HfMn2Co2Zn (P-4m2)

HfMn2Co2Zn was built from HfMn4Zn (F-43m) by making a 2 + 2 superlattice of Mn and Co (001) planes.

How was it computed?
The geometry is from PBEsol (420 eV cutoff) under symmetry constraints. Values from the hybrid HSE03 and the machine-learned potential SevenNet-l3i5 follow a separate relaxation.

Computing times, on virtual CPUs of a shared AMD EPYC server
Method | k-points | One run
PBEsol | 7×7×5 | 2.3 min on 1 CPU
r2SCAN | 7×7×5 | 1.8 min on 1 CPU
HSE03 | 7×7×5 | 2.2 min on 16 CPUs
SevenNet-l3i5 | n/a | under 1 s on 1 CPU
PBEsol+DMFT (w2dynamics) | 8×8×6 | not given
One run is the wall time to compute the 12-atom cell from scratch, at fixed geometry with those k-points, plus any analysis of its bands, orbitals and charges, which differs between methods. DMFT's k-points and times are for primitive cells, which can have fewer atoms, and one run covers its bands and all the iterations of its loop.

The formation energy's elemental references include antiferromagnetic fcc Mn. HSE03 tends to make a metal's bands too wide and its moments too large, so a GGA is often nearer to measurement. HSE03 is the screened hybrid HSE with about the range that was first printed for it, which is shorter than HSE06's. The density of states is a broadened average over interpolated bands, and can be 20% or more from the value at the Fermi level itself. The spins were started parallel, and another order may lie lower.

Where are the atoms?
The crystal is tetragonal (P-4m2). Its primitive cell in extended XYZ format, in Å:
12
Lattice="4.7414 0 0 0 4.7414 0 0 0 6.6902" pbc="T T T"
Co 0 3.563 2.512
Co 1.178 0 4.179
Co 0 1.178 2.512
Co 3.563 0 4.179
Mn 2.371 1.184 5.878
Mn 3.558 2.371 0.812
Mn 2.371 3.558 5.878
Mn 1.184 2.371 0.812
Zn 2.371 0 1.668
Zn 0 2.371 5.023
Hf 0 0 0
Hf 2.371 2.371 3.345

What does the calculation predict?
Formation energy (eV/atom): PBEsol gives −0.164, SevenNet-l3i5 gives −0.170
Spin moment per atom (μB): PBEsol gives 0.67, HSE03 gives 1.59
Volume per atom (Å³): PBEsol gives 12.53, SevenNet-l3i5 gives 12.85
Bulk modulus (GPa): PBEsol gives 190, SevenNet-l3i5 gives 136
Density of states within 0.4 eV of E_F (states/eV per atom): PBEsol gives 1.11, HSE03 gives 0.52
Shear modulus (GPa): PBEsol gives 69, SevenNet-l3i5 gives 44

It has no band gap in PBEsol, and the states at the Fermi level are mainly Mn d and Co d. It has none in HSE03 either. Dynamical mean-field theory (PBEsol+DMFT in w2dynamics; U = 7.3 eV and J = 0.88 eV on Co d; U = 6 eV and J = 0.76 eV on Mn d) describes the paramagnet at 600 K. Such results depend on U and J. The paramagnet is a metal whose quasiparticles are damped, so its mass enhancement is rough. It has a mass enhancement of 2.2 and unscreened d moments of up to 1.2 μB.

What is known of its stability?
At 0 K, PBEsol finds no imaginary vibration at the zone centre.